BaSrBi2NiTe2O12 (R3)

This crystal was derived from Ba2La2NiTe2O12 (R-3) by replacing La by Bi, then replacing 50% of the Ba by Sr in an ordered pattern.

HSE06: hybrid DFT (VASP), gave the structure
r2SCAN: meta-GGA DFT (VASP), relaxed for itself
SevenNet-l3i5: machine-learned potential, relaxed for itself

Computing times, on virtual CPUs of a shared AMD EPYC server
Method | k-points | One run
HSE06 (VASP) | 2×2×2 | not given
r2SCAN (VASP) | 4×4×4 | not given
N12-SX (VASP) | 2×2×2 | not given
SevenNet-l3i5 | n/a | 1.1 s on 1 CPU
PBEsol+DMFT (w2dynamics) | 8×8×8 | 28 min on 8 CPUs
One run is the wall time to compute the 19-atom cell from scratch, at fixed geometry with those k-points, plus any analysis of its bands, orbitals and charges, which differs between methods. Semilocal runs correct the energies, forces and stresses of HSE06 (VASP) for a coarse k-mesh, and a single run's time leaves them out. DMFT's k-points and times are for primitive cells, which can have fewer atoms, and one run covers its bands and all the iterations of its loop.

Spin-orbit coupling is left out of the properties listed below, though the crystal holds Bi and Te. The HSE06 k-mesh is coarse, which can put its gap about 0.1 eV off. The spins were started parallel, and another order may lie lower.

The crystal is trigonal (R3). Its primitive cell in extended XYZ format, in Å:
19
Lattice="2.8078 4.8633 0 -2.8078 4.8633 0 0 -3.2422 9.2191" pbc="T T T"
O -0.2 4.857 3.237
O 0.319 1.639 5.991
O 1.499 2.608 3.237
O -1.548 3.767 5.991
O -1.299 2.261 3.237
O 1.229 4.32 5.991
O 0.371 1.685 1.146
O -0.41 4.8 8.053
O -1.534 3.699 1.146
O 1.553 2.818 8.053
O 1.163 4.342 1.146
O -1.144 2.109 8.053
Ni 0 6.484 9.206
Te 0 3.242 7.008
Te 0 3.242 2.198
Sr 0 6.484 5.543
Ba 0 0 3.707
Bi 0 6.484 1.568
Bi 0 0 7.678

At 0 K, SevenNet-l3i5 finds no imaginary vibration at the zone centre. Its HSE06 energy of mixing from Ba2Bi2NiTe2O12 and Sr2Bi2NiTe2O12 in the R-3 structure is +4 meV/atom.

Property | Method and value
Band gap (eV) | HSE06 gives 4.33, r2SCAN gives 2.36
Formation energy (eV/atom) | HSE06 gives −1.633, r2SCAN gives −1.753
Spin moment per atom (μB) | HSE06 gives 0.11, r2SCAN gives 0.11
Volume per atom (Å³) | HSE06 gives 13.25, r2SCAN gives 13.22, SevenNet-l3i5 gives 13.73

PBEsol in the program VASP disagrees on the band gap, giving 0.84 eV. Dynamical mean-field theory (PBEsol+DMFT in w2dynamics; U = 8.9 eV and J = 0.93 eV on Ni d; a static U of 8 eV on O p and 2 eV on Te p) describes the paramagnet at 600 K. Such results depend on U and J, and a gap is typically 0.6 eV off. The paramagnet is an insulator, whose states are 54% Ni d just below the gap and 11% just above. It has a gap of about 4.0 eV and unscreened d moments of up to 1.9 μB.